Relaxed structures: MnCr2SnO6

In MnCr2SnO6, every Mn atom was replaced by Mg, Fe, Co or Ni. Each began in the structure of MnCr2SnO6, and the atoms and the lattice relaxed within its symmetry.

MnCr2SnO6 (R3), spin-polarized, relaxed in HISS:
{"group": "R3", "cell": {"a": 5.147, "c": 13.769}, "sites": [["Cr", "3a", 0, 0, 0.2129], ["Cr", "3a", 0, 0, 0.7144], ["Mn", "3a", 0, 0, 0.999], ["O", "9b", 0.0342, 0.3481, 0.7878], ["O", "9b", 0.0603, 0.7035, 0.2836], ["Sn", "3a", 0, 0, 0.5102]]}

MgCr2SnO6 (R3), spin-polarized, relaxed in PBEsol:
{"group": "R3", "cell": {"a": 5.121, "c": 13.657}, "sites": [["Cr", "3a", 0, 0, 0.2861], ["Cr", "3a", 0, 0, 0.7843], ["Mg", "3a", 0, 0, 0.9928], ["O", "9b", 0.0217, 0.3104, 0.8822], ["O", "9b", 0.0227, 0.6433, 0.0493], ["Sn", "3a", 0, 0, 0.4915]]}

MgCr2SnO6 (R3), spin-polarized, relaxed in r2SCAN+rVV10:
{"group": "R3", "cell": {"a": 5.113, "c": 13.696}, "sites": [["Cr", "3a", 0, 0, 0.2862], ["Cr", "3a", 0, 0, 0.7849], ["Mg", "3a", 0, 0, 0.9922], ["O", "9b", 0.0176, 0.31, 0.8823], ["O", "9b", 0.02, 0.7105, 0.3829], ["Sn", "3a", 0, 0, 0.4904]]}

MgCr2SnO6 (R3), spin-polarized, relaxed in HSE06:
{"group": "R3", "cell": {"a": 5.111, "c": 13.735}, "sites": [["Cr", "3a", 0, 0, 0.2866], ["Cr", "3a", 0, 0, 0.7856], ["Mg", "3a", 0, 0, 0.9926], ["O", "9b", 0.0169, 0.3108, 0.8819], ["O", "9b", 0.0212, 0.7121, 0.383], ["Sn", "3a", 0, 0, 0.4899]]}

MgCr2SnO6 (R3), spin-polarized, relaxed in HISS:
{"group": "R3", "cell": {"a": 5.091, "c": 13.691}, "sites": [["Cr", "3a", 0, 0, 0.2866], ["Cr", "3a", 0, 0, 0.7859], ["Mg", "3a", 0, 0, 0.9928], ["O", "9b", 0.0154, 0.3111, 0.8816], ["O", "9b", 0.0211, 0.7128, 0.3832], ["Sn", "3a", 0, 0, 0.4897]]}

FeCr2SnO6 (R3), spin-polarized, relaxed in r2SCAN+rVV10:
{"group": "R3", "cell": {"a": 5.129, "c": 13.759}, "sites": [["Cr", "3a", 0, 0, 0.2151], ["Cr", "3a", 0, 0, 0.7138], ["Fe", "3a", 0, 0, 0.0057], ["O", "9b", 0.0398, 0.3537, 0.7851], ["O", "9b", 0.0449, 0.6882, 0.2839], ["Sn", "3a", 0, 0, 0.5091]]}

CoCr2SnO6 (R3), spin-polarized, relaxed in r2SCAN+rVV10:
{"group": "R3", "cell": {"a": 5.12, "c": 13.663}, "sites": [["Co", "3a", 0, 0, 0.0054], ["Cr", "3a", 0, 0, 0.215], ["Cr", "3a", 0, 0, 0.7139], ["O", "9b", 0.0402, 0.3543, 0.785], ["O", "9b", 0.0452, 0.6895, 0.2841], ["Sn", "3a", 0, 0, 0.509]]}

CoCr2SnO6 (R3), spin-polarized, relaxed in HSE06:
{"group": "R3", "cell": {"a": 5.123, "c": 13.734}, "sites": [["Co", "3a", 0, 0, 0.9952], ["Cr", "3a", 0, 0, 0.2865], ["Cr", "3a", 0, 0, 0.7859], ["O", "9b", 0.0184, 0.3136, 0.881], ["O", "9b", 0.0232, 0.6418, 0.0495], ["Sn", "3a", 0, 0, 0.4903]]}

CoCr2SnO6 (R3), spin-polarized, relaxed in HISS:
{"group": "R3", "cell": {"a": 5.103, "c": 13.696}, "sites": [["Co", "3a", 0, 0, 0.0041], ["Cr", "3a", 0, 0, 0.2138], ["Cr", "3a", 0, 0, 0.7137], ["O", "9b", 0.0362, 0.3527, 0.786], ["O", "9b", 0.0489, 0.6915, 0.2837], ["Sn", "3a", 0, 0, 0.5101]]}

NiCr2SnO6 (R3), spin-polarized, relaxed in r2SCAN+rVV10:
{"group": "R3", "cell": {"a": 5.096, "c": 13.684}, "sites": [["Cr", "3a", 0, 0, 0.2155], ["Cr", "3a", 0, 0, 0.7128], ["Ni", "3a", 0, 0, 0.0118], ["O", "9b", 0.0411, 0.6845, 0.2834], ["O", "9b", 0.0414, 0.3563, 0.7838], ["Sn", "3a", 0, 0, 0.5089]]}

NiCr2SnO6 (R3), spin-polarized, relaxed in HSE06:
{"group": "R3", "cell": {"a": 5.099, "c": 13.742}, "sites": [["Cr", "3a", 0, 0, 0.2876], ["Cr", "3a", 0, 0, 0.7853], ["Ni", "3a", 0, 0, 0.9885], ["O", "9b", 0.0173, 0.3112, 0.8824], ["O", "9b", 0.0194, 0.7101, 0.3834], ["Sn", "3a", 0, 0, 0.4904]]}

NiCr2SnO6 (R3), spin-polarized, relaxed in HISS:
{"group": "R3", "cell": {"a": 5.078, "c": 13.698}, "sites": [["Cr", "3a", 0, 0, 0.2874], ["Cr", "3a", 0, 0, 0.7856], ["Ni", "3a", 0, 0, 0.989], ["O", "9b", 0.0154, 0.3114, 0.8822], ["O", "9b", 0.0189, 0.7104, 0.3836], ["Sn", "3a", 0, 0, 0.49]]}

MgCr2SnO6 (R3), held on the lattice of MnCr2SnO6, spin-polarized, relaxed in r2SCAN:
{"group": "R3", "cell": {"a": 5.169, "c": 13.82}, "sites": [["Cr", "3a", 0, 0, 0.2861], ["Cr", "3a", 0, 0, 0.7852], ["Mg", "3a", 0, 0, 0.9923], ["O", "9b", 0.0164, 0.3099, 0.8821], ["O", "9b", 0.0208, 0.7123, 0.3832], ["Sn", "3a", 0, 0, 0.4899]]}

MgCr2SnO6 (R3), held on the lattice of MnCr2SnO6, spin-polarized, relaxed in PBEsol:
{"group": "R3", "cell": {"a": 5.141, "c": 13.735}, "sites": [["Cr", "3a", 0, 0, 0.2861], ["Cr", "3a", 0, 0, 0.7844], ["Mg", "3a", 0, 0, 0.9927], ["O", "9b", 0.0213, 0.3104, 0.8821], ["O", "9b", 0.0229, 0.6428, 0.0495], ["Sn", "3a", 0, 0, 0.4912]]}

MgCr2SnO6 (R3), held on the lattice of MnCr2SnO6, spin-polarized, relaxed in r2SCAN+rVV10:
{"group": "R3", "cell": {"a": 5.159, "c": 13.756}, "sites": [["Cr", "3a", 0, 0, 0.215], ["Cr", "3a", 0, 0, 0.714], ["Mg", "3a", 0, 0, 0.0075], ["O", "9b", 0.0403, 0.3568, 0.7845], ["O", "9b", 0.0453, 0.6874, 0.2836], ["Sn", "3a", 0, 0, 0.5097]]}

MgCr2SnO6 (R3), held on the lattice of MnCr2SnO6, spin-polarized, relaxed in HSE06:
{"group": "R3", "cell": {"a": 5.163, "c": 13.813}, "sites": [["Cr", "3a", 0, 0, 0.2865], ["Cr", "3a", 0, 0, 0.7857], ["Mg", "3a", 0, 0, 0.993], ["O", "9b", 0.0159, 0.3106, 0.8817], ["O", "9b", 0.0219, 0.7138, 0.3831], ["Sn", "3a", 0, 0, 0.4897]]}

MgCr2SnO6 (R3), held on the lattice of MnCr2SnO6, spin-polarized, relaxed in HISS:
{"group": "R3", "cell": {"a": 5.146, "c": 13.769}, "sites": [["Cr", "3a", 0, 0, 0.2864], ["Cr", "3a", 0, 0, 0.786], ["Mg", "3a", 0, 0, 0.9933], ["O", "9b", 0.0143, 0.311, 0.8814], ["O", "9b", 0.0219, 0.7146, 0.3833], ["Sn", "3a", 0, 0, 0.4895]]}
